Relaxed structures: WGeSi

In WGeSi, one Si atom in 9 was replaced by Al, Ga or Sb. All runs used one cell of 27 atoms, in which the atoms and the lattice relaxed.

Al substituting for Si in WGeSi (I4mm), 1 in 9, relaxed in PBE (GPAW):
{"group": "I4mm", "cell": {"a": 9.869, "c": 8.11}, "sites": [["Al", "2a", 0, 0, 0.3326], ["Ge", "2a", 0, 0, 0.659], ["Ge", "8c", 0.1661, 0.1661, 0.1655], ["Ge", "8d", 0, 0.3341, 0.6666], ["Si", "8c", 0.1665, 0.1665, 0.837], ["Si", "8d", 0, 0.3317, 0.3392], ["W", "2a", 0, 0, 0.9904], ["W", "8c", 0.1696, 0.1696, 0.4998], ["W", "8d", 0, 0.3341, 0.9963]]}

Ga substituting for Si in WGeSi (I4mm), 1 in 9, relaxed in PBE (GPAW):
{"group": "I4mm", "cell": {"a": 9.874, "c": 8.116}, "sites": [["Ga", "2a", 0, 0, 0.3322], ["Ge", "2a", 0, 0, 0.6607], ["Ge", "8c", 0.1669, 0.1669, 0.1651], ["Ge", "8d", 0, 0.3341, 0.6664], ["Si", "8c", 0.1664, 0.1664, 0.8372], ["Si", "8d", 0, 0.3317, 0.3394], ["W", "2a", 0, 0, 0.9898], ["W", "8c", 0.1696, 0.1696, 0.4996], ["W", "8d", 0, 0.3339, 0.9965]]}

Sb substituting for Si in WGeSi (I4mm), 1 in 9, relaxed in PBE (GPAW):
{"group": "I4mm", "cell": {"a": 9.936, "c": 8.176}, "sites": [["Ge", "2a", 0, 0, 0.6709], ["Ge", "8c", 0.1723, 0.1723, 0.1622], ["Ge", "8d", 0, 0.3341, 0.6664], ["Sb", "2a", 0, 0, 0.3305], ["Si", "8c", 0.1661, 0.1661, 0.8386], ["Si", "8d", 0, 0.3347, 0.3397], ["W", "2a", 0, 0, 0.9901], ["W", "8c", 0.1692, 0.1692, 0.4985], ["W", "8d", 0, 0.3335, 0.9968]]}
